Relaxed structures: CdSe

Biaxial strain was applied to CdSe in the (001) plane. Positive strain is tensile. The atoms and the rest of the lattice relaxed, so that the only stress is the imposed one.

CdSe (F-43m), relaxed in RPBE (VASP):
{"group": "F-43m", "cell": {"a": 6.288}, "sites": [["Cd", "4a", 0, 0, 0], ["Se", "4c", 0.25, 0.25, 0.25]]}

CdSe (F-43m), -1% biaxial strain in the (001) plane, relaxed in PBEsol (Quantum ESPRESSO):
{"group": "I-4m2", "cell": {"a": 4.258, "c": 6.169}, "sites": [["Cd", "2a", 0, 0, 0], ["Se", "2c", 0, 0.5, 0.25]]}

CdSe (F-43m), -1% biaxial strain in the (001) plane, relaxed in RPBE (VASP):
{"group": "I-4m2", "cell": {"a": 4.402, "c": 6.371}, "sites": [["Cd", "2a", 0, 0, 0], ["Se", "2c", 0, 0.5, 0.25]]}

CdSe (F-43m), -1% biaxial strain in the (001) plane, relaxed in PBE (SIESTA):
{"group": "I-4m2", "cell": {"a": 4.322, "c": 6.261}, "sites": [["Cd", "2a", 0, 0, 0], ["Se", "2c", 0, 0.5, 0.25]]}

CdSe (F-43m), -0.5% biaxial strain in the (001) plane, relaxed in PBEsol (Quantum ESPRESSO):
{"group": "I-4m2", "cell": {"a": 4.279, "c": 6.126}, "sites": [["Cd", "2a", 0, 0, 0], ["Se", "2c", 0, 0.5, 0.25]]}

CdSe (F-43m), -0.5% biaxial strain in the (001) plane, relaxed in RPBE (VASP):
{"group": "I-4m2", "cell": {"a": 4.424, "c": 6.33}, "sites": [["Cd", "2a", 0, 0, 0], ["Se", "2c", 0, 0.5, 0.25]]}

CdSe (F-43m), -0.5% biaxial strain in the (001) plane, relaxed in PBE (SIESTA):
{"group": "I-4m2", "cell": {"a": 4.343, "c": 6.216}, "sites": [["Cd", "2a", 0, 0, 0], ["Se", "2c", 0, 0.5, 0.25]]}

CdSe (F-43m), +0.5% biaxial strain in the (001) plane, relaxed in PBEsol (Quantum ESPRESSO):
{"group": "I-4m2", "cell": {"a": 4.322, "c": 6.037}, "sites": [["Cd", "2a", 0, 0, 0], ["Se", "2c", 0, 0.5, 0.25]]}

CdSe (F-43m), +0.5% biaxial strain in the (001) plane, relaxed in RPBE (VASP):
{"group": "I-4m2", "cell": {"a": 4.469, "c": 6.248}, "sites": [["Cd", "2a", 0, 0, 0], ["Se", "2c", 0, 0.5, 0.25]]}

CdSe (F-43m), +0.5% biaxial strain in the (001) plane, relaxed in PBE (SIESTA):
{"group": "I-4m2", "cell": {"a": 4.387, "c": 6.126}, "sites": [["Cd", "2a", 0, 0, 0], ["Se", "2c", 0, 0.5, 0.25]]}

CdSe (F-43m), +1% biaxial strain in the (001) plane, relaxed in PBEsol (Quantum ESPRESSO):
{"group": "I-4m2", "cell": {"a": 4.344, "c": 5.994}, "sites": [["Cd", "2a", 0, 0, 0], ["Se", "2d", 0, 0.5, 0.75]]}

CdSe (F-43m), +1% biaxial strain in the (001) plane, relaxed in RPBE (VASP):
{"group": "I-4m2", "cell": {"a": 4.491, "c": 6.206}, "sites": [["Cd", "2a", 0, 0, 0], ["Se", "2c", 0, 0.5, 0.25]]}

CdSe (F-43m), +1% biaxial strain in the (001) plane, relaxed in PBE (SIESTA):
{"group": "I-4m2", "cell": {"a": 4.409, "c": 6.078}, "sites": [["Cd", "2a", 0, 0, 0], ["Se", "2c", 0, 0.5, 0.25]]}

CdSe (F-43m), +1% biaxial strain in the (001) plane, other dimensions held, relaxed in PBEsol (Quantum ESPRESSO):
{"group": "I-4m2", "cell": {"a": 4.344, "c": 6.082}, "sites": [["Cd", "2a", 0, 0, 0], ["Se", "2d", 0, 0.5, 0.75]]}

CdSe (F-43m), +1% biaxial strain in the (001) plane, other dimensions held, relaxed in RPBE (VASP):
{"group": "I-4m2", "cell": {"a": 4.491, "c": 6.288}, "sites": [["Cd", "2a", 0, 0, 0], ["Se", "2c", 0, 0.5, 0.25]]}

CdSe (F-43m), +1% biaxial strain in the (001) plane, other dimensions held, relaxed in PBE (SIESTA):
{"group": "I-4m2", "cell": {"a": 4.409, "c": 6.173}, "sites": [["Cd", "2a", 0, 0, 0], ["Se", "2c", 0, 0.5, 0.25]]}
